Relaxed structures: TiSiO4

In TiSiO4, one Si atom in 6 was replaced by B, Ga or Ag. All runs used one cell of 36 atoms, in which the atoms and the lattice relaxed.

TiSiO4 (P321), relaxed in PBEsol (VASP):
{"group": "P321", "cell": {"a": 5.296, "c": 9.268}, "sites": [["O", "2d", "1/3", "2/3", 0.232], ["O", "3e", 0, 0.5126, 0], ["O", "3f", 0, 0.6271, 0.5], ["Si", "2d", "1/3", "2/3", 0.0567], ["Ti", "2d", "1/3", "2/3", 0.4267]]}

B substituting for Si in TiSiO4 (P321), 1 in 6, spin-polarized, relaxed in PBEsol (VASP):
{"group": "P3", "cell": {"a": 8.954, "c": 9.201}, "sites": [["B", "1c", "2/3", "1/3", 0.9463], ["O", "1a", 0, 0, 0.7643], ["O", "1b", "1/3", "2/3", 0.7685], ["O", "1c", "2/3", "1/3", 0.7872], ["O", "3d", 0.0195, 0.8393, 0.998], ["O", "3d", 0.0928, 0.8793, 0.4916], ["O", "3d", 0.1195, 0.5721, 0.4969], ["O", "3d", 0.1452, 0.6271, 0.0018], ["O", "3d", 0.3521, 0.3301, 0.2297], ["O", "3d", 0.4528, 0.2397, 0.5155], ["O", "3d", 0.4972, 0.2981, 0.9933], ["Si", "1a", 0, 0, 0.9411], ["Si", "1b", "1/3", "2/3", 0.9452], ["Si", "3d", 0.3479, 0.333, 0.0526], ["Ti", "1a", 0, 0, 0.5682], ["Ti", "1b", "1/3", "2/3", 0.5726], ["Ti", "1c", "2/3", "1/3", 0.5918], ["Ti", "3d", 0.3391, 0.3325, 0.4255]]}

Ga substituting for Si in TiSiO4 (P321), 1 in 6, spin-polarized, relaxed in PBEsol (VASP):
{"group": "P3", "cell": {"a": 9.349, "c": 9.293}, "sites": [["Ga", "1c", "2/3", "1/3", 0.9436], ["O", "1a", 0, 0, 0.7723], ["O", "1b", "1/3", "2/3", 0.7692], ["O", "1c", "2/3", "1/3", 0.7472], ["O", "3d", 0.0166, 0.6807, 0.2333], ["O", "3d", 0.0262, 0.8514, 0.0044], ["O", "3d", 0.078, 0.8731, 0.5062], ["O", "3d", 0.1289, 0.5905, 0.5026], ["O", "3d", 0.1749, 0.676, 0.001], ["O", "3d", 0.4596, 0.257, 0.4868], ["O", "3d", 0.4769, 0.3221, 0.0022], ["Si", "1a", 0, 0, 0.9471], ["Si", "1b", "1/3", "2/3", 0.9439], ["Si", "3d", 0.0123, 0.6793, 0.0578], ["Ti", "1a", 0, 0, 0.5779], ["Ti", "1b", "1/3", "2/3", 0.5748], ["Ti", "1c", "2/3", "1/3", 0.5579], ["Ti", "3d", 0.0058, 0.6717, 0.4276]]}

Ag substituting for Si in TiSiO4 (P321), 1 in 6, spin-polarized, relaxed in PBEsol (VASP):
{"group": "P3", "cell": {"a": 9.218, "c": 9.427}, "sites": [["Ag", "1c", "2/3", "1/3", 0.9384], ["O", "1a", 0, 0, 0.7764], ["O", "1b", "1/3", "2/3", 0.7687], ["O", "1c", "2/3", "1/3", 0.7293], ["O", "3d", 0.0418, 0.6975, 0.2348], ["O", "3d", 0.0637, 0.875, 0.0062], ["O", "3d", 0.0824, 0.8748, 0.5122], ["O", "3d", 0.1257, 0.5843, 0.505], ["O", "3d", 0.1558, 0.6431, 0.9959], ["O", "3d", 0.4369, 0.2651, 0.019], ["O", "3d", 0.4568, 0.2527, 0.4706], ["Si", "1a", 0, 0, 0.9484], ["Si", "1b", "1/3", "2/3", 0.9406], ["Si", "3d", 0.0235, 0.6915, 0.0631], ["Ti", "1a", 0, 0, 0.5843], ["Ti", "1b", "1/3", "2/3", 0.5772], ["Ti", "1c", "2/3", "1/3", 0.5407], ["Ti", "3d", 0.0121, 0.6762, 0.4252]]}
